Relaxed structures: BaAg2Ga

Biaxial strain was applied to BaAg2Ga in the (0001) plane. Positive strain is tensile. Indices refer to the conventional cell of the ordered crystal (R-3m). The atoms and the rest of the lattice relaxed, so that the only stress is the imposed one.

BaAg2Ga (R-3m), +0.5% biaxial strain in the (0001) plane, relaxed in PBEsol (GPAW):
{"group": "R-3m", "cell": {"a": 4.59, "c": 17.003}, "sites": [["Ag", "6c", 0, 0, 0.1951], ["Ba", "3a", 0, 0, 0], ["Ga", "3b", 0, 0, 0.5]]}

BaAg2Ga (R-3m), +1% biaxial strain in the (0001) plane, relaxed in PBEsol (GPAW):
{"group": "R-3m", "cell": {"a": 4.613, "c": 16.943}, "sites": [["Ag", "6c", 0, 0, 0.1948], ["Ba", "3a", 0, 0, 0], ["Ga", "3b", 0, 0, 0.5]]}

BaAg2Ga (R-3m), +1.5% biaxial strain in the (0001) plane, relaxed in PBEsol (GPAW):
{"group": "R-3m", "cell": {"a": 4.636, "c": 16.879}, "sites": [["Ag", "6c", 0, 0, 0.1946], ["Ba", "3a", 0, 0, 0], ["Ga", "3b", 0, 0, 0.5]]}

BaAg2Ga (R-3m), +1.5% biaxial strain in the (0001) plane, other dimensions held, relaxed in PBEsol (GPAW):
{"group": "R-3m", "cell": {"a": 4.636, "c": 17.06}, "sites": [["Ag", "6c", 0, 0, 0.194], ["Ba", "3a", 0, 0, 0], ["Ga", "3b", 0, 0, 0.5]]}
